Crystal record: Hg2Zn3S4Se (R3m)

The starting structure is that of ZnS (R3m), with 2/5 of the Zn replaced by Hg and 1/5 of the S replaced by Se in one ordered arrangement.

We optimised the atoms and lattice with plane-wave PBEsol in Quantum ESPRESSO, keeping the symmetry. We then ran PBE+D3(BJ) (VASP) on the result. For comparison we relaxed it with the machine-learned potential PET-OMAD-S.

Computing times, on virtual CPUs of a shared server
Method | k-points | One run
PBEsol (Quantum ESPRESSO) | 7×7×7 | 3.3 min on 8 CPUs
PBE+D3(BJ) (VASP) | 7×7×7 | not given
PET-OMAD-S | n/a | under 1 s on 1 CPU
One run is the wall time to compute the 10-atom cell from scratch, at fixed geometry with those k-points, plus any analysis of its bands, orbitals and charges, which differs between methods.

Spin-orbit coupling is left out of the properties listed below, though the crystal holds Hg. The formation energy's elemental references include the S8 molecule.

Property | PBEsol | PET-OMAD-S | PBE+D3(BJ)
Band gap (eV) | 0.40 | n/a | 0.55
Formation energy (eV/atom) | −0.513 | −0.522 | n/a
Volume per atom (Å³) | 22.16 | 22.15 | n/a
Bulk modulus (GPa) | n/a | 65 | n/a
Harmonic-mean electron mass (m_e) | 0.064 | n/a | 0.082
Harmonic-mean hole mass (m_e) | 0.18 | n/a | 0.23

In PBEsol the gap is direct; the conduction edge is mainly Hg s, Zn s and S s.

At 0 K, PBEsol in the program VASP finds no imaginary vibration at the zone centre.

data_Hg2Zn3S4Se
_symmetry_space_group_name_H-M 'R3m'
_symmetry_Int_Tables_number 160
_cell_length_a 3.958
_cell_length_b 3.958
_cell_length_c 49.005
_cell_angle_alpha 90
_cell_angle_beta 90
_cell_angle_gamma 120
loop_
_atom_site_label
_atom_site_fract_x
_atom_site_fract_y
_atom_site_fract_z
S1 0 0 0.6787
S2 0 0 0.0847
S3 0 0 0.223
S4 0 0 0.9507
Zn1 0 0 0.1315
Zn2 0 0 0.27
Zn3 0 0 0.998
Se1 0 0 0.4818
Hg1 0 0 0.7299
Hg2 0 0 0.535